Relaxed structures from a DFT study of interstitial Ta in GeSi (F-43m)

They can include metastable forms and reference structures, such as a clean host or a free molecule. Learned potentials proposed many of the starting structures, and made any amorphous part.

A periodic cell (Ge64Si64Ta, charge +1), relaxed in r2SCAN:
129
Lattice="-11.0936 0 11.0936 0 11.0936 11.0936 -11.0936 11.0936 0" pbc="T T T"
Ge -8.374 8.34 0.108
Ge -2.772 0.021 2.774
Ge -5.542 2.807 2.752
Ge -8.327 5.537 2.796
Ge -11.095 8.329 2.776
Ge -5.55 8.326 2.788
Ge -8.322 11.101 2.78
Si -4.16 4.175 4.161
Si -6.939 6.936 4.167
Si -9.707 9.712 4.163
Si -12.474 12.492 4.165
Ge -5.491 0.128 5.492
Ge -2.752 2.807 5.543
Ge -11.096 5.561 5.542
Ge -13.862 8.328 5.544
Ge -8.321 8.327 5.55
Ge -11.091 11.102 5.549
Ge -8.325 2.78 5.563
Ge -5.55 5.55 5.551
Ge -2.787 8.325 5.55
Si -6.938 4.167 6.94
Si -9.707 6.939 6.931
Si -4.166 6.936 6.939
Si -12.476 9.711 6.932
Si -6.931 9.712 6.932
Si -9.703 12.485 6.936
Si -15.22 12.53 6.956
Si -12.468 15.274 6.95
Ge -11.079 2.78 8.313
Ge -5.561 2.78 8.328
Ge -13.844 5.536 8.314
Ge -2.794 5.538 8.327
Ge -8.32 5.559 8.321
Ge -16.536 8.341 8.265
Ge -11.089 8.327 8.319
Ge -5.549 8.327 8.322
Ge -13.858 11.101 8.318
Ge -8.319 11.094 8.319
Ge -2.78 11.101 8.324
Ge -11.098 13.862 8.323
Ge -8.317 16.526 8.318
Ge -0.108 8.341 8.374
Si -9.7 4.166 9.702
Si -12.472 6.936 9.7
Si -6.931 6.94 9.708
Si -15.234 9.72 9.714
Si -9.707 9.713 9.707
Si -4.162 9.711 9.708
Si -18.032 12.455 9.701
Si -12.482 12.48 9.711
Si -6.936 12.485 9.703
Si -15.267 15.249 9.719
Si -9.727 15.233 9.73
Si -12.507 17.993 9.736
Ge -11.143 0.122 11.143
Ge -13.886 2.804 11.098
Ge -8.312 2.779 11.08
Ge -11.089 5.55 11.09
Ge -16.618 5.564 11.114
Ge -5.541 5.562 11.097
Ge -13.85 8.326 11.091
Ge -8.318 8.327 11.09
Ge -2.774 8.33 11.096
Ge -16.643 11.085 11.089
Ge -11.092 11.099 11.094
Ge -5.549 11.103 11.091
Ge -13.875 13.861 11.095
Ge -8.322 13.861 11.1
Ge -11.107 16.62 11.108
Si -12.479 4.175 12.48
Si -9.7 6.936 12.473
Si -15.242 6.967 12.491
Si -18.018 9.721 12.498
Si -12.477 9.717 12.479
Si -6.931 9.711 12.476
Si -20.778 12.528 12.51
Si -15.255 12.468 12.476
Si -9.71 12.48 12.485
Si -4.164 12.49 12.475
Si -18.012 15.249 12.465
Si -12.489 15.238 12.49
Si -6.951 15.274 12.47
Si -15.246 18.038 12.485
Si -9.736 17.993 12.508
Si -12.481 20.811 12.482
Ge -8.312 5.538 13.846
Ge -11.096 2.804 13.885
Ge -13.867 5.558 13.867
Ge -11.09 8.325 13.852
Ge -5.543 8.329 13.863
Ge -13.866 11.095 13.867
Ge -8.316 11.1 13.86
Ge -16.637 13.86 13.858
Ge -11.095 13.86 13.876
Ge -13.865 16.643 13.866
Si -12.49 6.965 15.242
Si -9.713 9.719 15.235
Si -18.021 12.48 15.25
Si -6.955 12.531 15.221
Si -15.24 15.237 15.241
Si -17.996 17.994 15.226
Si -12.484 18.037 15.247
Si -15.254 9.715 15.255
Si -12.474 12.468 15.257
Si -9.719 15.246 15.269
Si -20.782 15.271 15.262
Si -15.25 20.809 15.251
Ge -8.262 8.343 16.536
Ge -11.111 5.564 16.619
Ge -16.639 11.098 16.64
Ge -11.089 11.083 16.645
Ge -19.41 13.861 16.634
Ge -13.857 13.86 16.638
Ge -16.623 16.62 16.624
Si -17.861 20.767 17.861
Si -12.499 9.721 18.019
Si -15.249 12.48 18.022
Si -9.702 12.456 18.032
Si -18.001 15.231 18.002
Si -12.464 15.249 18.013
Si -20.8 17.992 18.025
Si -15.225 17.994 17.998
Ge -16.633 13.861 19.411
Ta -19.414 19.488 19.414
Ge -19.418 22.146 19.416
Si -12.51 12.529 20.779
Si -15.262 15.271 20.784
Si -18.021 17.993 20.799
Si -20.967 20.753 20.968

A periodic cell (Ge64Si64Ta, charge -1), relaxed in r2SCAN:
129
Lattice="-11.0936 0 11.0936 0 11.0936 11.0936 -11.0936 11.0936 0" pbc="T T T"
Ge -0.017 0.022 0.016
Ge -5.527 5.532 0.02
Ge -8.324 8.32 0.072
Ge -13.866 11.091 2.773
Si -4.158 4.161 4.157
Si -6.935 6.936 4.159
Si -9.707 9.708 4.155
Si -12.481 12.485 4.16
Ge -5.531 0.019 5.53
Ge -5.545 5.548 5.546
Ge -0.02 5.533 5.528
Ge -8.322 8.323 5.547
Ge -11.095 11.096 5.545
Ge -13.868 13.87 5.554
Si -6.933 4.158 6.934
Si -9.708 6.933 6.932
Si -4.157 6.936 6.935
Si -12.486 9.708 6.933
Si -6.932 9.709 6.933
Si -15.25 12.484 6.947
Si -9.707 12.486 6.933
Si -12.482 15.252 6.949
Ge -8.319 0.07 8.32
Ge -11.091 2.775 8.315
Ge -8.32 5.548 8.321
Ge -16.566 8.32 8.321
Ge -11.095 8.323 8.319
Ge -5.546 8.323 8.323
Ge -0.071 8.321 8.324
Ge -13.866 11.094 8.331
Ge -8.321 11.096 8.32
Ge -16.643 13.869 8.329
Ge -11.096 13.863 8.334
Ge -13.872 16.64 8.331
Ge -8.321 16.566 8.32
Si -9.707 4.159 9.708
Si -12.482 6.936 9.707
Si -6.931 6.933 9.709
Si -15.251 9.714 9.716
Si -9.708 9.708 9.708
Si -4.155 9.708 9.708
Si -18.022 12.481 9.714
Si -12.483 12.479 9.713
Si -6.933 12.485 9.707
Si -15.256 15.252 9.708
Si -9.716 15.252 9.717
Si -12.48 18.019 9.714
Ge -11.095 5.548 11.097
Ge -13.86 8.333 11.094
Ge -8.319 8.322 11.095
Ge -16.643 11.093 11.093
Ge -11.095 11.096 11.096
Ge -5.546 11.096 11.096
Ge -19.407 13.868 11.093
Ge -13.872 13.866 11.099
Ge -8.333 13.861 11.096
Ge -16.637 16.639 11.098
Ge -11.1 16.637 11.101
Ge -13.866 19.407 11.095
Si -12.483 4.162 12.484
Si -9.705 6.936 12.484
Si -15.25 6.956 12.483
Si -18.02 9.712 12.483
Si -12.479 9.712 12.482
Si -6.933 9.707 12.486
Si -20.788 12.485 12.485
Si -15.257 12.471 12.478
Si -9.71 12.477 12.484
Si -4.159 12.485 12.481
Si -12.479 15.248 12.483
Si -18.026 15.252 12.477
Si -6.95 15.252 12.481
Si -15.252 18.028 12.48
Si -9.714 18.018 12.483
Si -12.482 20.793 12.483
Ge -13.869 5.559 13.867
Ge -16.64 8.332 13.874
Ge -11.093 8.333 13.863
Ge -19.404 11.094 13.868
Ge -13.866 11.096 13.869
Ge -8.328 11.093 13.868
Ge -22.18 13.871 13.867
Ge -16.637 13.866 13.863
Ge -11.095 13.863 13.874
Ge -5.555 13.871 13.866
Ge -19.404 16.639 13.864
Ge -13.867 16.637 13.867
Ge -8.33 16.64 13.874
Ge -16.638 19.406 13.868
Ge -11.095 19.406 13.867
Si -12.484 6.953 15.25
Si -6.946 12.485 15.25
Si -15.253 9.711 15.256
Si -9.713 9.714 15.253
Si -18.023 12.478 15.251
Si -12.475 12.472 15.259
Si -15.251 15.248 15.254
Si -20.786 15.251 15.253
Si -9.708 15.252 15.258
Si -18.019 18.019 15.252
Si -12.48 18.027 15.253
Si -15.249 20.792 15.251
Ge -13.871 8.332 16.642
Ge -8.32 8.318 16.568
Ge -16.638 11.097 16.639
Ge -11.091 11.093 16.643
Ge -19.401 13.863 16.638
Ge -13.862 13.864 16.64
Ge -8.328 13.869 16.643
Ge -16.633 16.637 16.634
Ge -11.097 16.639 16.639
Ge -13.867 19.405 16.639
Si -12.481 9.714 18.02
Si -15.25 12.477 18.025
Si -9.713 12.481 18.022
Si -18.016 15.253 18.017
Si -12.476 15.251 18.027
Si -20.833 17.989 17.991
Si -15.251 18.019 18.021
Si -17.988 20.835 17.993
Ge -13.867 11.093 19.406
Ge -16.638 13.862 19.401
Ge -13.861 16.639 19.405
Ta -19.414 19.413 19.416
Si -12.485 12.486 20.787
Si -15.252 15.252 20.785
Si -17.992 17.989 20.835
Si -20.839 20.835 20.841
Ge -13.867 13.871 22.18

A periodic cell (Ge64Si64Ta, atomic moments summing to 0.6 μB), relaxed in r2SCAN:
129
Lattice="-11.0936 0 11.0936 0 11.0936 11.0936 -11.0936 11.0936 0" pbc="T T T"
Ge -0.02 0.04 0.022
Ge -5.518 5.535 0.018
Ge -8.34 8.329 0.101
Ge -2.767 0.002 2.767
Ge -5.545 2.784 2.766
Ge -2.772 5.546 2.774
Ge -11.095 8.317 2.781
Ge -5.546 8.326 2.78
Ge -8.315 11.094 2.779
Si -4.163 4.166 4.164
Si -6.935 6.932 4.159
Si -9.705 9.705 4.161
Si -12.477 12.48 4.161
Ge -5.495 0.061 5.495
Ge -2.765 2.785 5.547
Ge -11.093 5.547 5.547
Ge -0.017 5.535 5.519
Ge -13.861 8.317 5.548
Ge -8.319 8.32 5.548
Ge -2.779 8.325 5.547
Ge -11.092 11.094 5.548
Ge -8.316 13.86 5.543
Ge -5.552 5.548 5.553
Si -6.936 4.153 6.937
Si -9.706 6.932 6.933
Si -4.159 6.932 6.936
Si -12.479 9.705 6.935
Si -6.932 9.707 6.932
Si -15.235 12.498 6.949
Si -9.706 12.48 6.935
Si -12.478 15.258 6.946
Ge -8.311 0.017 8.311
Ge -13.859 5.544 8.313
Ge -8.32 5.547 8.321
Ge -16.579 8.341 8.292
Ge -11.091 8.32 8.321
Ge -5.548 8.321 8.32
Ge -0.1 8.328 8.34
Ge -13.864 11.091 8.326
Ge -8.32 11.093 8.32
Ge -2.777 11.094 8.316
Ge -16.646 13.864 8.329
Ge -11.098 13.861 8.325
Ge -5.542 13.86 8.316
Ge -8.321 16.533 8.321
Ge -13.877 16.634 8.329
Si -9.703 4.153 9.704
Si -12.48 6.933 9.705
Si -6.933 6.933 9.707
Si -15.252 9.712 9.715
Si -9.707 9.708 9.707
Si -4.159 9.706 9.706
Si -18.023 12.463 9.71
Si -12.48 12.474 9.709
Si -6.935 12.48 9.706
Si -15.259 15.245 9.712
Si -9.725 15.236 9.726
Si -12.496 18.005 9.728
Ge -13.864 2.776 11.092
Ge -11.088 5.548 11.088
Ge -5.546 5.547 11.094
Ge -13.862 8.326 11.093
Ge -8.321 8.32 11.091
Ge -2.78 8.317 11.096
Ge -16.637 11.093 11.1
Ge -11.094 11.094 11.095
Ge -5.548 11.094 11.092
Ge -19.404 13.865 11.09
Ge -13.869 13.86 11.094
Ge -8.324 13.861 11.099
Ge -11.104 16.629 11.105
Si -12.475 4.164 12.476
Si -15.245 6.949 12.489
Si -9.705 6.933 12.48
Si -18.015 9.716 12.492
Si -12.478 9.706 12.479
Si -6.936 9.706 12.479
Si -20.783 12.49 12.489
Si -15.251 12.475 12.482
Si -9.707 12.475 12.482
Si -4.16 12.48 12.477
Si -18.021 15.249 12.477
Si -12.484 15.242 12.486
Si -6.945 15.258 12.479
Si -15.254 18.022 12.482
Si -9.726 18.005 12.498
Si -12.479 20.79 12.48
Ge -11.091 2.776 13.866
Ge -8.313 5.545 13.86
Ge -11.093 8.326 13.863
Ge -5.548 8.317 13.861
Ge -13.867 11.089 13.868
Ge -8.326 11.091 13.864
Ge -16.641 13.86 13.866
Ge -11.093 13.86 13.87
Ge -13.866 16.638 13.868
Ge -8.329 16.633 13.879
Si -12.487 6.949 15.246
Si -6.949 12.498 15.236
Si -20.787 15.248 15.246
Si -15.249 15.243 15.249
Si -18.012 18.013 15.249
Si -15.238 20.788 15.239
Si -15.254 9.704 15.255
Si -9.715 9.712 15.253
Si -18.025 12.475 15.255
Si -12.482 12.474 15.252
Si -9.711 15.244 15.261
Si -12.48 18.022 15.255
Ge -8.293 8.342 16.58
Ge -16.638 11.094 16.64
Ge -11.1 11.091 16.638
Ge -13.865 13.861 16.641
Ge -8.328 13.864 16.647
Ge -16.633 16.629 16.633
Si -17.939 20.84 17.938
Si -12.491 9.716 18.016
Si -15.253 12.475 18.026
Si -9.71 12.463 18.023
Si -18.01 15.235 18.011
Si -12.476 15.249 18.022
Si -20.839 17.977 18.022
Si -15.247 18.013 18.012
Ge -11.089 13.865 19.405
Ta -19.411 19.422 19.411
Si -12.487 12.489 20.784
Si -15.246 15.248 20.788
Si -18.02 17.977 20.841
Si -20.876 20.78 20.877

A periodic cell (Ge64Si64Ta, charge +2, atomic moments summing to 0.6 μB), relaxed in r2SCAN:
129
Lattice="-11.0936 0 11.0936 0 11.0936 11.0936 -11.0936 11.0936 0" pbc="T T T"
Ge -0.052 0.082 0.039
Ge -5.511 5.528 0.023
Ge -8.35 8.333 0.135
Ge -2.767 0.018 2.766
Ge -5.538 2.797 2.759
Ge -8.322 5.541 2.797
Ge -11.099 8.326 2.786
Ge -5.544 8.323 2.79
Ge -8.322 11.1 2.787
Si -4.165 4.175 4.164
Si -6.937 6.938 4.168
Si -9.706 9.707 4.165
Si -12.475 12.485 4.164
Ge -5.475 0.105 5.463
Ge -2.766 2.791 5.536
Ge -0.046 5.515 5.492
Ge -11.09 5.556 5.548
Ge -13.855 8.326 5.543
Ge -11.094 11.096 5.547
Ge -5.551 11.096 5.547
Ge -8.321 13.859 5.546
Ge -8.323 2.785 5.557
Ge -5.551 5.553 5.552
Ge -8.321 8.326 5.552
Ge -2.787 8.325 5.551
Si -6.938 4.168 6.939
Si -9.706 6.939 6.934
Si -4.167 6.939 6.938
Si -12.475 9.707 6.935
Si -6.934 9.711 6.934
Si -9.706 12.477 6.934
Si -15.231 12.511 6.958
Si -12.485 15.255 6.955
Ge -8.319 0.024 8.306
Ge -11.087 2.784 8.319
Ge -5.556 2.783 8.323
Ge -13.848 5.544 8.319
Ge -2.791 5.548 8.323
Ge -8.321 5.557 8.322
Ge -16.539 8.347 8.284
Ge -11.088 8.325 8.321
Ge -5.552 8.327 8.321
Ge -0.089 8.334 8.338
Ge -13.855 11.098 8.32
Ge -8.32 11.095 8.321
Ge -2.786 11.099 8.32
Ge -11.094 13.859 8.32
Ge -5.544 13.857 8.32
Ge -8.332 16.535 8.315
Si -9.703 4.167 9.704
Si -12.473 6.938 9.704
Si -6.934 6.94 9.707
Si -15.235 9.726 9.728
Si -9.706 9.711 9.706
Si -4.164 9.707 9.706
Si -18.021 12.472 9.718
Si -12.479 12.482 9.713
Si -6.934 12.478 9.707
Si -9.734 15.235 9.738
Si -15.259 15.251 9.718
Si -12.501 18.004 9.734
Ge -13.873 2.788 11.099
Ge -8.32 2.784 11.089
Ge -11.09 5.552 11.091
Ge -5.55 5.555 11.09
Ge -13.851 8.324 11.097
Ge -8.32 8.326 11.089
Ge -2.784 8.327 11.098
Ge -16.635 11.098 11.101
Ge -11.092 11.096 11.091
Ge -5.547 11.096 11.093
Ge -13.87 13.865 11.094
Ge -8.321 13.856 11.099
Ge -11.111 16.628 11.112
Si -12.478 4.172 12.477
Si -9.703 6.939 12.474
Si -15.248 6.959 12.487
Si -18.003 9.73 12.509
Si -12.476 9.717 12.48
Si -6.934 9.707 12.476
Si -20.781 12.502 12.496
Si -15.25 12.48 12.485
Si -9.715 12.479 12.482
Si -4.165 12.485 12.475
Si -12.491 15.241 12.492
Si -18.016 15.255 12.476
Si -6.955 15.261 12.479
Si -15.254 18.023 12.481
Si -9.741 17.992 12.518
Si -12.484 20.793 12.485
Ge -11.101 2.785 13.867
Ge -8.32 5.55 13.853
Ge -13.871 5.55 13.863
Ge -11.092 8.325 13.855
Ge -5.545 8.327 13.856
Ge -13.868 11.093 13.867
Ge -8.321 11.098 13.854
Ge -16.642 13.866 13.864
Ge -11.093 13.866 13.871
Ge -13.867 16.644 13.867
Si -12.496 6.964 15.24
Si -9.723 9.726 15.242
Si -12.488 12.484 15.247
Si -6.962 12.519 15.224
Si -20.781 15.249 15.244
Si -15.244 15.242 15.243
Si -18.006 18.011 15.241
Si -15.236 20.791 15.236
Si -15.254 9.715 15.258
Si -18.022 12.482 15.254
Si -9.717 15.249 15.263
Si -12.481 18.023 15.254
Ge -8.301 8.344 16.57
Ge -11.105 11.101 16.631
Ge -13.866 13.867 16.642
Ge -16.627 16.63 16.626
Si -17.897 20.836 17.927
Si -12.496 9.727 18.009
Si -15.255 12.479 18.019
Si -9.72 12.475 18.014
Si -18.001 15.236 18.002
Si -12.472 15.253 18.015
Si -20.842 17.958 18.005
Si -15.229 18.001 17.999
Ta -19.409 19.45 19.406
Si -12.503 12.51 20.776
Si -15.248 15.253 20.78
Si -18.016 17.995 20.841
Si -20.881 20.785 20.931

A periodic cell (Ge27Si27Ta, charge -1), relaxed in r2SCAN:
55
Lattice="-8.3202 0 8.3202 0 8.3202 8.3202 -8.3202 8.3202 0" pbc="T T T"
Ge -2.765 0.006 2.773
Ge -2.771 5.541 2.772
Ge -5.558 8.31 2.762
Si -6.936 6.924 4.145
Si -4.16 4.158 4.162
Si -9.703 9.717 4.158
Ge -8.323 8.307 5.528
Ge -2.777 8.319 5.543
Ge -5.552 0.009 5.563
Ge -5.55 5.543 5.551
Ge -11.05 5.627 5.609
Ge -5.622 10.975 5.62
Ge -11.089 11.091 5.554
Ge -8.307 13.864 5.572
Si -6.928 4.138 6.931
Si -4.143 6.924 6.935
Si -12.481 9.717 6.942
Si -9.705 12.49 6.938
Si -9.673 6.944 6.963
Si -6.967 9.653 6.985
Ge -8.331 0.026 8.314
Ge -8.312 5.507 8.328
Ge -11.111 8.301 8.318
Ge -5.517 8.299 8.336
Ge -13.849 11.092 8.346
Ge -8.32 11.107 8.325
Ge -11.07 13.866 8.333
Ge -5.578 13.873 8.312
Si -9.711 4.138 9.711
Si -12.496 6.921 9.705
Si -6.945 6.937 9.694
Si -9.655 9.647 9.677
Si -15.253 9.712 9.71
Si -4.153 9.718 9.71
Si -12.424 12.479 9.695
Si -6.938 12.494 9.71
Si -9.701 15.284 9.698
Ge -11.014 10.975 11.021
Ge -5.577 5.616 11.062
Ge -8.303 8.295 11.127
Ge -16.617 11.093 11.112
Ge -5.553 11.092 11.091
Ge -8.335 13.873 11.071
Si -9.704 12.509 12.431
Si -9.706 6.921 12.499
Si -12.498 9.661 12.465
Si -6.934 9.719 12.492
Si -15.267 12.486 12.527
Ta -12.481 12.492 12.482
Si -12.476 15.321 12.492
Ge -8.349 11.104 13.845
Si -9.723 9.722 15.239
Si -12.537 12.508 15.265
Si -15.267 15.284 15.264
Ge -11.119 11.102 16.615

A periodic cell (Ge27Si27Ta, charge -1), relaxed in r2SCAN:
55
Lattice="-8.3202 0 8.3202 0 8.3202 8.3202 -8.3202 8.3202 0" pbc="T T T"
Ge -2.761 5.494 2.793
Ge -5.489 8.255 2.777
Si -9.51 9.569 4.021
Si -6.906 6.874 4.122
Si -4.062 4.037 4.171
Ge -10.922 10.859 5.345
Ge -0.008 5.495 5.493
Ge -8.289 2.76 5.567
Ge -5.575 5.575 5.551
Ge -8.248 8.235 5.551
Ge -13.859 8.329 5.552
Si -12.405 9.765 6.792
Si -9.691 12.388 6.815
Si -9.72 6.933 6.931
Si -6.901 9.676 6.922
Ta -4.207 4.121 6.974
Si -6.989 4.174 7.019
Si -4.15 6.972 6.954
Ge -8.351 5.566 8.349
Ge -11.128 8.343 8.267
Ge -5.537 8.298 8.34
Ge -8.323 11.051 8.28
Ge -2.752 11.065 8.314
Ge -5.541 13.83 8.304
Ge -11.003 13.879 8.312
Ge -8.327 16.568 8.271
Ge -13.989 11.055 8.467
Si -9.698 4.137 9.712
Si -12.446 6.894 9.682
Si -6.95 6.951 9.716
Si -15.255 9.566 9.705
Si -9.733 9.705 9.675
Si -4.135 9.687 9.704
Si -6.915 12.42 9.684
Si -12.573 12.532 9.729
Si -9.663 15.205 9.702
Ge -16.545 11.066 11.007
Ge -11.123 11.106 11.045
Ge -5.56 5.589 11.114
Ge -8.346 8.332 11.081
Ge -5.521 11.053 11.099
Ge -8.3 13.787 11.081
Ge -11.073 16.582 11.061
Si -9.701 6.925 12.459
Si -12.451 9.692 12.461
Si -6.936 9.693 12.476
Si -9.704 12.44 12.476
Si -15.223 12.461 12.451
Si -12.474 15.265 12.501
Ge -13.848 11.062 13.847
Ge -11.076 8.296 13.854
Ge -11.079 13.847 13.854
Si -9.692 9.686 15.237
Si -12.46 12.452 15.239
Si -15.25 15.205 15.211

A periodic cell (Ge27Si27Ta, charge +2, net moment 1 μB), relaxed in HSE06:
55
Lattice="-8.3202 0 8.3202 0 8.3202 8.3202 -8.3202 8.3202 0" pbc="T T T"
Ge -0.06 0.111 0.053
Ge -5.576 5.543 0.092
Ge -2.704 0.11 2.695
Ge -5.54 2.764 2.78
Ge -2.771 5.532 2.775
Ge -5.541 8.291 2.773
Si -4.155 4.154 4.155
Si -6.92 6.915 4.155
Si -9.671 9.724 4.191
Ge -8.297 2.764 5.538
Ge -2.776 2.765 5.538
Ge -10.979 5.54 5.506
Ge -5.538 5.527 5.538
Ge -8.303 8.293 5.533
Ge -2.771 8.292 5.544
Ge -5.539 10.945 5.54
Ge -0.067 5.548 5.571
Si -6.92 4.154 6.921
Si -9.684 6.943 6.939
Si -4.155 6.914 6.921
Si -12.463 9.685 6.93
Si -6.95 9.669 6.949
Si -9.711 12.448 6.953
Ge -11.07 2.77 8.331
Ge -5.535 2.765 8.298
Ge -8.301 5.532 8.304
Ge -11.084 8.3 8.313
Ge -5.534 8.29 8.305
Ge -8.318 11.063 8.318
Ge -11.085 13.861 8.312
Si -9.703 4.189 9.693
Si -12.457 6.94 9.711
Si -6.938 6.939 9.691
Si -15.201 9.722 9.723
Si -9.701 9.689 9.696
Si -4.195 9.728 9.669
Si -12.443 12.448 9.688
Si -6.957 12.444 9.716
Si -9.698 15.232 9.699
Ge -8.341 2.763 11.049
Ge -5.502 5.551 11.013
Ge -8.317 8.303 11.081
Ge -11.078 11.063 11.081
Ge -8.31 13.861 11.086
Si -12.448 9.67 12.449
Si -9.678 12.444 12.44
Si -12.313 15.241 12.361
Si -9.707 6.941 12.46
Si -6.937 9.688 12.462
Si -15.244 12.383 12.482
Ta -13.855 13.891 13.861
Ge -13.863 16.624 13.853
Si -9.729 9.73 15.204
Si -12.477 12.419 15.23
Si -15.365 15.241 15.394

A periodic cell (Ge27Si27Ta, charge +1), relaxed in HSE06:
55
Lattice="-8.3202 0 8.3202 0 8.3202 8.3202 -8.3202 8.3202 0" pbc="T T T"
Ge -5.615 5.549 0.088
Ge -2.721 0.149 2.729
Ge -5.568 2.776 2.795
Ge -2.785 5.55 2.786
Ge -5.547 8.308 2.783
Si -4.168 4.162 4.168
Si -6.934 6.928 4.162
Si -9.673 9.761 4.211
Ge -8.305 2.777 5.533
Ge -10.999 5.543 5.495
Ge -8.313 8.309 5.549
Ge -5.546 10.973 5.549
Ge -2.793 2.778 5.568
Ge -5.548 5.543 5.551
Ge -0.092 5.545 5.615
Ge -2.782 8.307 5.551
Si -6.929 4.162 6.932
Si -9.701 6.942 6.933
Si -4.16 6.927 6.939
Si -12.485 9.675 6.93
Si -6.952 9.69 6.954
Si -9.719 12.454 6.98
Ge -11.097 2.798 8.331
Ge -5.529 2.775 8.305
Ge -8.312 5.55 8.312
Ge -11.102 8.293 8.316
Ge -5.55 8.306 8.316
Ge -8.332 11.056 8.335
Ge -11.083 13.871 8.335
Ge -8.38 0.153 8.381
Si -9.713 4.2 9.705
Si -12.487 6.937 9.713
Si -6.933 6.936 9.705
Si -9.707 9.668 9.709
Si -15.208 9.758 9.744
Si -4.209 9.753 9.68
Si -12.435 12.451 9.697
Si -6.978 12.456 9.72
Si -9.709 15.279 9.713
Ge -5.476 5.545 11.002
Ge -8.331 2.805 11.085
Ge -8.314 8.292 11.104
Ge -11.08 11.055 11.085
Ge -8.33 13.872 11.087
Si -12.303 15.214 12.313
Si -9.696 12.456 12.44
Si -9.713 6.938 12.486
Si -12.462 9.689 12.465
Si -6.934 9.676 12.49
Si -15.242 12.44 12.493
Ta -13.871 13.916 13.868
Ge -13.874 16.58 13.875
Si -9.744 9.759 15.211
Si -12.49 12.448 15.232
Si -15.437 15.222 15.432

A periodic cell (Ge27Si27Ta, net moment 1 μB), relaxed in HSE06:
55
Lattice="-8.3202 0 8.3202 0 8.3202 8.3202 -8.3202 8.3202 0" pbc="T T T"
Ge -2.772 2.779 0.008
Ge -5.594 5.536 0.071
Ge -2.731 0.092 2.732
Ge -2.781 5.556 2.781
Ge -5.543 8.311 2.78
Si -4.165 4.165 4.165
Si -6.938 6.932 4.16
Si -9.69 9.742 4.198
Ge -8.313 2.781 5.532
Ge -11.029 5.535 5.511
Ge -2.778 8.309 5.544
Ge -5.548 5.548 5.55
Ge -0.071 5.529 5.598
Ge -13.862 8.325 5.551
Ge -8.318 8.311 5.554
Ge -5.548 10.984 5.55
Ge -11.104 11.101 5.569
Si -6.932 4.165 6.934
Si -9.713 6.939 6.928
Si -4.158 6.932 6.941
Si -12.478 9.694 6.937
Si -6.949 9.696 6.948
Si -9.71 12.468 6.97
Ge -8.317 5.557 8.316
Ge -11.1 8.302 8.319
Ge -5.556 8.308 8.32
Ge -13.848 11.1 8.314
Ge -8.329 11.065 8.332
Ge -11.088 13.86 8.33
Ge -8.363 0.093 8.361
Si -9.712 4.191 9.706
Si -12.49 6.937 9.705
Si -6.927 6.932 9.716
Si -15.219 9.74 9.726
Si -9.707 9.683 9.712
Si -4.198 9.738 9.691
Si -12.447 12.469 9.709
Si -6.968 12.47 9.712
Si -9.706 15.258 9.707
Ge -13.814 13.854 11.032
Ge -8.333 2.781 11.083
Ge -8.314 8.3 11.105
Ge -11.086 11.067 11.091
Ge -5.568 11.099 11.105
Ge -8.328 13.862 11.091
Si -12.375 15.282 12.385
Si -9.703 6.934 12.491
Si -12.469 9.695 12.47
Si -6.935 9.694 12.486
Si -15.264 12.429 12.48
Si -9.708 12.474 12.454
Ta -13.87 13.857 13.87
Si -9.728 9.741 15.22
Si -12.482 12.438 15.257
Si -15.36 15.275 15.357

A periodic cell (Ge27Si27Ta, charge -1), relaxed in HSE06:
55
Lattice="-8.3202 0 8.3202 0 8.3202 8.3202 -8.3202 8.3202 0" pbc="T T T"
Ge -0.034 0.046 0.025
Ge -5.578 5.522 0.061
Ge -2.748 0.035 2.739
Ge -0.017 2.767 2.77
Ge -5.543 8.315 2.775
Si -4.159 4.166 4.16
Si -6.937 6.935 4.161
Si -9.713 9.722 4.189
Ge -11.044 5.52 5.531
Ge -2.776 8.314 5.538
Ge -5.547 11.01 5.548
Ge -5.533 0.07 5.557
Ge -5.548 5.545 5.551
Ge -8.323 8.314 5.556
Ge -11.1 11.1 5.573
Ge -8.368 13.831 5.583
Si -6.938 4.167 6.942
Si -9.721 6.939 6.925
Si -4.158 6.936 6.938
Si -12.472 9.709 6.949
Si -6.942 9.703 6.937
Si -9.7 12.475 6.955
Ge -8.322 5.567 8.324
Ge -11.097 8.309 8.324
Ge -5.558 8.315 8.32
Ge -13.847 11.103 8.323
Ge -8.325 11.07 8.327
Ge -2.776 11.091 8.323
Ge -11.093 13.847 8.319
Si -9.713 4.181 9.706
Si -12.495 6.938 9.699
Si -6.919 6.935 9.722
Si -15.233 9.729 9.713
Si -9.703 9.692 9.714
Si -4.189 9.727 9.704
Si -12.456 12.477 9.714
Si -6.958 12.477 9.707
Si -9.706 15.229 9.702
Ge -13.836 13.829 11.041
Ge -11.096 5.566 11.097
Ge -8.311 8.304 11.107
Ge -11.088 11.072 11.094
Ge -5.57 11.1 11.101
Ge -8.322 13.852 11.097
Si -12.43 15.318 12.441
Si -9.692 6.931 12.5
Si -12.478 9.703 12.474
Si -6.938 9.705 12.484
Si -15.264 12.429 12.456
Si -9.716 12.483 12.464
Ge -8.319 11.104 13.849
Ta -13.869 13.85 13.871
Si -9.717 9.73 15.226
Si -12.478 12.439 15.269
Si -15.304 15.313 15.308
